Computed properties of SiTiN (Pmn21)

SiTiN was derived from ZrTiN (Pmn21; itself made from Ti2N by substitution) by replacing Zr by Si.

Structure relaxed by PBEsol in the program VASP. Also run on that structure: LAK (VASP). Relaxed separately: the machine-learned potential PET-OMat-S.

Computing times, on virtual CPUs of a shared server
Method | k-points | One run
PBEsol (VASP) | 15×9×9 | 3.4 min on 4 CPUs
LAK (VASP) | 15×9×9 | 5.9 min on 6 CPUs
PET-OMat-S | n/a | under 1 s on 1 CPU
One run is the wall time to compute the 6-atom cell from scratch, at fixed geometry with those k-points, plus any analysis of its bands, orbitals and charges, which differs between methods.

A machine-learned potential finds that this structure, once disturbed, distorts and gains at least 77 meV per atom. The plasma energy is the unscreened one, from the bands' slopes on the Fermi surface, which was sampled on a fine grid of its own, and not on the k-mesh. It is not the plasmon's energy, which is shifted by transitions between bands. Among metals that have been measured, Drude fits to optical data mostly come within 10% of such values for simple and noble metals. They are up to about 40% lower for transition metals and their compounds, and lower still for strongly correlated ones. The mean over directions is a root mean square. Bulk SiTiN was computed with parallel spins. At its relaxed geometry under PBEsol, the lower of two antiparallel starts ends within 15 meV per magnetic atom, so the true order is left open.

The crystal is orthorhombic, Pmn21 (No. 31), with a = 2.725 Å, b = 5.183 Å, c = 5.087 Å. Its sites are N 2a (0, 0.804, 0.042); Ti 2a (0, 0.155, 0.227); Si 2a (0, 0.347, 0.731).

At 0 K, PET-OMat-S finds it unstable against strain.

Property | Method and value
Formation energy (eV/atom) | PBEsol gives −0.638, PET-OMat-S gives −0.535
Spin moment per atom (μB) | PBEsol gives 0.19, LAK gives 0.32
Volume per atom (Å³) | PBEsol gives 11.97, PET-OMat-S gives 12.33
Drude plasma energy (mean over directions), in eV | PBEsol gives 2.67

It has no band gap in PBEsol, and the states at the Fermi level are mainly Ti d.